Relaxed structures: Al5InGa2P6As2

One point defect at a time was put into Al5InGa2P6As2: P vacancy (site 3 of 6); As-on-P antisite (site 6 of 6); Cu interstitial. The perfect cell has 32 atoms. Its lattice was held, and the atoms relaxed.

A neutral P vacancy (site 3 of 6) in Al5InGa2P6As2 (P1), 32-atom cell, spin-polarized, relaxed in r2SCAN:
31
Lattice="-3.1772 -3.9312 6.0251 4.1298 5.8964 6.0324 -7.3124 5.9005 -0.0079" pbc="T T T"
P 0.096 1.985 1.445
Al -1.08 0.01 2
Al -1.115 3.934 2.022
Ga -5.039 3.903 2.45
As -4.97 5.901 3.794
As -4.883 2.046 4.03
P -1.419 0.094 4.352
P -1.302 3.839 4.381
P -1.367 7.95 4.492
In -2.745 -1.948 4.991
Al -2.636 2.004 5.016
In -2.684 5.843 4.982
Al 0.786 3.847 5.504
Al -6.667 5.707 5.525
Al 0.691 7.938 5.665
Al -6.756 2.337 5.776
P -6.411 0.146 6.926
P 0.944 1.855 6.864
P 0.932 5.882 6.891
P -2.996 1.914 7.378
P -3.056 9.829 7.372
P -2.995 5.985 7.481
Ga -8.038 3.745 8.084
Al -4.285 7.886 8.053
Ga -0.838 1.81 8.418
Al -3.36 3.94 8.521
Ga -0.844 6.034 8.5
As -0.606 -0.178 9.783
As -0.92 3.904 9.765
P -4.547 7.831 10.418
Al -5.821 5.936 11.039

A neutral P vacancy (site 3 of 6) in Al5InGa2P6As2 (P1), 32-atom cell, spin-polarized, relaxed in PBEsol:
31
Lattice="-3.1704 -3.9235 6.0144 4.1182 5.8846 6.0201 -7.2937 5.8887 -0.0065" pbc="T T T"
P 0.099 1.983 1.443
Al -1.071 0.006 2.005
Al -1.119 3.93 2.016
Ga -5.02 3.893 2.438
As -4.971 5.896 3.78
As -4.878 2.044 4.025
P -1.407 0.086 4.356
P -1.294 3.835 4.373
P -1.37 7.93 4.495
In -2.746 -1.945 4.979
Al -2.628 2 5.004
In -2.686 5.827 4.966
Al 0.792 3.831 5.499
Al -6.649 5.641 5.544
Al 0.695 7.928 5.66
Al -6.735 2.376 5.779
P 0.937 1.828 6.845
P -6.398 0.171 6.902
P 0.935 5.868 6.881
P -2.994 1.908 7.359
P -3.048 9.809 7.358
P -2.992 5.978 7.459
Al -4.282 7.875 8.039
Ga -8.016 3.747 8.059
Ga -0.841 1.803 8.398
Al -3.36 3.934 8.507
Ga -0.845 6.024 8.479
As -0.92 3.894 9.739
As -0.605 -0.19 9.756
P -4.526 7.823 10.405
Al -5.806 5.932 11.021

A neutral As-on-P antisite (site 6 of 6) in Al5InGa2P6As2 (P1), 32-atom cell, relaxed in r2SCAN:
32
Lattice="-3.1772 -3.9312 6.0251 4.1298 5.8964 6.0324 -7.3124 5.9005 -0.0079" pbc="T T T"
P -3.212 3.925 0.898
P 0.148 1.958 1.473
Al -1.064 -0.005 2.007
Al -1.095 3.884 2.029
Ga -5.041 3.916 2.421
As -4.903 5.887 3.823
As -4.779 1.98 3.881
P -1.327 0.085 4.362
P -1.298 3.84 4.382
In -2.606 -1.97 5.026
Al -2.591 1.969 4.977
In -2.619 5.884 5.015
Al -6.557 1.958 5.57
Al 0.752 3.919 5.575
Al -6.604 5.917 5.564
Al 0.704 7.871 5.572
P 0.954 1.965 6.933
P -6.404 3.945 6.908
P 0.918 5.897 6.915
As -3.036 1.963 7.38
P -3.036 9.827 7.381
P -3.028 5.919 7.492
Al -4.235 7.867 8.047
Al -4.277 3.988 8.055
Ga -0.848 1.948 8.483
Ga -8.192 3.956 8.488
Ga -0.879 5.914 8.487
As -0.627 0.005 9.937
As -0.76 3.929 9.868
P -4.521 4.026 10.412
P -4.479 7.774 10.41
Al -5.771 5.907 11.066

A neutral As-on-P antisite (site 6 of 6) in Al5InGa2P6As2 (P1), 32-atom cell, relaxed in PBEsol:
32
Lattice="-3.1704 -3.9235 6.0144 4.1182 5.8846 6.0201 -7.2937 5.8887 -0.0065" pbc="T T T"
P -3.209 3.917 0.9
P 0.148 1.954 1.465
Al -1.061 -0.006 2.003
Al -1.096 3.874 2.025
Ga -5.035 3.908 2.413
As -4.892 5.874 3.815
As -4.77 1.977 3.871
P -1.322 0.082 4.354
P -1.292 3.835 4.375
In -2.598 -1.967 5.015
Al -2.583 1.966 4.964
In -2.613 5.871 5.002
Al -6.538 1.955 5.566
Al 0.753 3.912 5.569
Al -6.586 5.905 5.561
Al 0.703 7.854 5.566
P 0.948 1.961 6.923
P -6.391 3.937 6.901
P 0.914 5.886 6.907
As -3.034 1.959 7.363
P -3.033 9.807 7.365
P -3.021 5.907 7.472
Al -4.269 3.982 8.041
Al -4.226 7.852 8.032
Ga -0.85 1.943 8.464
Ga -8.175 3.95 8.473
Ga -0.879 5.903 8.47
As -0.76 3.92 9.848
As -0.627 0.006 9.916
P -4.511 4.014 10.395
P -4.466 7.761 10.391
Al -5.755 5.895 11.046

A neutral Cu interstitial in Al5InGa2P6As2 (P1), 32-atom cell, relaxed in r2SCAN:
33
Lattice="-3.1772 -3.9312 6.0251 4.1298 5.8964 6.0324 -7.3124 5.9005 -0.0079" pbc="T T T"
P -3.174 3.932 0.904
P 0.164 1.976 1.469
Al -1.036 0.009 2.031
Al -1.053 3.925 2.027
Ga -5.014 3.874 2.397
As -4.876 5.865 3.82
As -4.751 1.982 3.902
P -1.324 0.086 4.388
P -1.269 3.826 4.387
In -2.574 -2.01 5.017
Al -2.58 1.973 5.034
In -2.569 5.887 5.038
Al -2.588 9.805 5.049
Cu -4.793 7.882 5.285
Al -6.546 1.953 5.567
Al 0.769 3.937 5.596
Al -6.605 5.897 5.584
Al 0.738 7.877 5.584
P -6.369 3.934 6.913
P 0.95 5.905 6.935
P 0.929 1.959 6.985
P -3.084 1.975 7.362
P -3.014 9.83 7.393
P -2.992 5.893 7.511
Al -4.237 3.95 8.047
Al -4.212 7.854 8.023
Ga -0.981 2.008 8.441
Ga -8.172 3.966 8.461
Ga -0.847 5.916 8.511
As -0.61 0.065 9.908
As -0.741 3.931 9.882
P -4.474 4.019 10.405
P -4.455 7.741 10.4

A neutral Cu interstitial in Al5InGa2P6As2 (P1), 32-atom cell, relaxed in PBEsol:
33
Lattice="-3.1704 -3.9235 6.0144 4.1182 5.8846 6.0201 -7.2937 5.8887 -0.0065" pbc="T T T"
P -3.168 3.926 0.907
P 0.165 1.972 1.461
Al -1.032 0.009 2.029
Al -1.052 3.915 2.024
Ga -5.008 3.862 2.387
As -4.868 5.851 3.809
As -4.741 1.98 3.895
P -1.32 0.081 4.381
P -1.262 3.821 4.38
In -2.562 -2.012 5.006
Al -2.57 1.969 5.022
In -2.565 5.875 5.024
Al -2.586 9.778 5.04
Cu -4.77 7.865 5.275
Al -6.53 1.952 5.564
Al 0.774 3.928 5.589
Al -6.585 5.888 5.58
Al 0.739 7.86 5.581
P -6.356 3.927 6.908
P 0.947 5.892 6.927
P 0.922 1.956 6.977
P -3.087 1.971 7.342
P -3.016 9.808 7.377
P -2.984 5.883 7.491
Al -4.228 3.945 8.032
Al -4.205 7.836 8.011
Ga -0.99 2.012 8.417
Ga -8.155 3.963 8.452
Ga -0.846 5.908 8.493
As -0.612 0.074 9.882
As -0.738 3.925 9.862
P -4.462 4.006 10.386
P -4.444 7.718 10.382
